Crystal record: Hf2Zr2C (P-3m1)

Hf2Zr2C was modelled from Hf2Zr2N (P-3m1) by replacing N by C.

Method
We optimised the atoms and lattice with plane-wave r2SCAN in our DFT code, keeping the symmetry. For comparison we relaxed it with the hybrid HSE06 (our DFT code).

Computing times, on virtual CPUs of a shared AMD EPYC server
Method | k-points | One run
r2SCAN (our DFT code) | 13×13×4 | 51 s on 1 CPU
mBEEF (VASP) | 13×13×4 | not given
r2SCAN+D3(BJ) (our DFT code) | 13×13×4 | 38 s on 1 CPU
HSE06 (our DFT code) | 11×11×3 | 43 s on 4 CPUs
HSE12s (our DFT code) | 11×11×3 | 43 s on 4 CPUs
One run is the wall time to compute the 5-atom cell from scratch, at fixed geometry with those k-points, plus any analysis of its bands, orbitals and charges, which differs between methods.

The formation energy's elemental references include diamond-cubic C. The plasma energy is the unscreened one, from the bands' slopes on the Fermi surface, which was sampled on a fine grid of its own, and not on the k-mesh. It is not the plasmon's energy, which is shifted by transitions between bands. Among metals that have been measured, Drude fits to optical data mostly come within 10% of such values for simple and noble metals. They are up to about 40% lower for transition metals and their compounds, and lower still for strongly correlated ones. The mean over directions is a root mean square, and can be far from the value in any one direction: here the values in the basal plane and along c differ by a factor of up to 1.7. Spin-orbit coupling can matter with Hf: in tests on metals with 5d elements, it lowered the plasma energy by 5% typically and 17% at most. The product ρλ of resistivity and mean free path follows from the Fermi surface alone, which was sampled on a fine grid of its own, and not on the k-mesh. It assumes one mean free path λ for all electrons, and gives neither ρ nor λ by itself. The smaller it is, the less resistivity a thin film's or wire's surfaces add. As a guide to real films it is rough: among metals that have been measured, fits to resistivity against thickness match it for some, and are larger for most, at times tenfold. The mean over directions is a harmonic one, and can be far from the value in any one direction: here the values in the basal plane and along c differ by a factor of up to 2.0. Spin-orbit coupling can matter with Hf: in tests on W and Pt, it raised ρλ by 10 to 25%. HSE06 tends to make a metal's bands too wide and its moments too large, so a GGA is often nearer to measurement.

Structure
The crystal is trigonal (P-3m1). Its primitive cell in fractional coordinates:
a, b, c = 3.251, 3.251, 10.478 Å; α, β, γ = 90°, 90°, 120°
C 0 0 0
Zr 0.3333 0.6667 0.621
Zr 0.6667 0.3333 0.379
Hf 0.3333 0.6667 0.1224
Hf 0.6667 0.3333 0.8776

Properties
Formation energy (eV/atom): r2SCAN gives −0.462, HSE06 gives −0.434
Volume per atom (Å³): r2SCAN gives 19.18, HSE06 gives 19.28
Drude plasma energy (mean over directions), in eV: r2SCAN gives 3.20
Resistivity times mean free path, ρλ (mean over directions), in 10⁻¹⁶ Ω m²: r2SCAN gives 18.3

It has no band gap in r2SCAN, and the states at the Fermi level are mainly Zr d and Hf d. It has none in HSE06 or HSE12s either.

Stability
At 0 K, PBEsol in our DFT code finds no imaginary vibration in a supercell of 250 atoms.